Nb2V3Pt (Cmmm)

Nb2V3Pt was modelled from Nb5Pt (Cmmm) by replacing 60% of the Nb by Ta in an ordered pattern, then replacing Ta by V.

How was it computed?
VASP relaxed the cell in r2SCAN, with PBE PAW potentials (V_sv, Nb_sv, Pt), a 500 eV cutoff, Gaussian smearing of 0.1 eV. A copy was also relaxed with the machine-learned potential SevenNet-l3i5.

Computing times, on virtual CPUs of a shared Intel Xeon server
Method | k-points | One run
r2SCAN (VASP) | 9×9×12 | not given
r2SCAN (GPAW) | 9×9×12 | 5.8 min on 8 CPUs
SevenNet-l3i5 | n/a | under 1 s on 1 CPU
One run is the wall time to compute the 6-atom cell from scratch, at fixed geometry with those k-points, plus any analysis of its bands, orbitals and charges, which differs between methods.

A machine-learned potential finds that this structure, once disturbed, distorts and gains at least 10 meV per atom. The density of states is a broadened average over interpolated bands, and can be 20% or more from the value at the Fermi level itself.

Where are the atoms?
The crystal is orthorhombic (Cmmm). Its primitive cell in JSON:
{"lattice_angstrom": [[2.1914, -6.4821, 0.0], [2.1914, 6.4821, 0.0], [0.0, 0.0, 3.1803]], "species": ["V", "V", "V", "Nb", "Nb", "Pt"], "fractional": [[0.0, 0.0, 0.0], [0.6675, 0.3325, 0.0], [0.3325, 0.6675, 0.0], [0.8372, 0.1628, 0.5], [0.1628, 0.8372, 0.5], [0.5, 0.5, 0.5]]}

What does the calculation predict?
Property | r2SCAN | SevenNet-l3i5
Formation energy (eV/atom) | −0.242 | −0.169
Volume per atom (Å³) | 15.06 | 15.52
Bulk modulus (GPa) | n/a | 188
Density of states at E_F (states/eV per atom) | 0.83 | n/a

It has no band gap in r2SCAN, and the states at the Fermi level are mainly V d.

What is known of its stability?
At 0 K, SevenNet-l3i5 finds it unstable, with imaginary vibration in a supercell of 12 atoms (down to 37i cm⁻¹).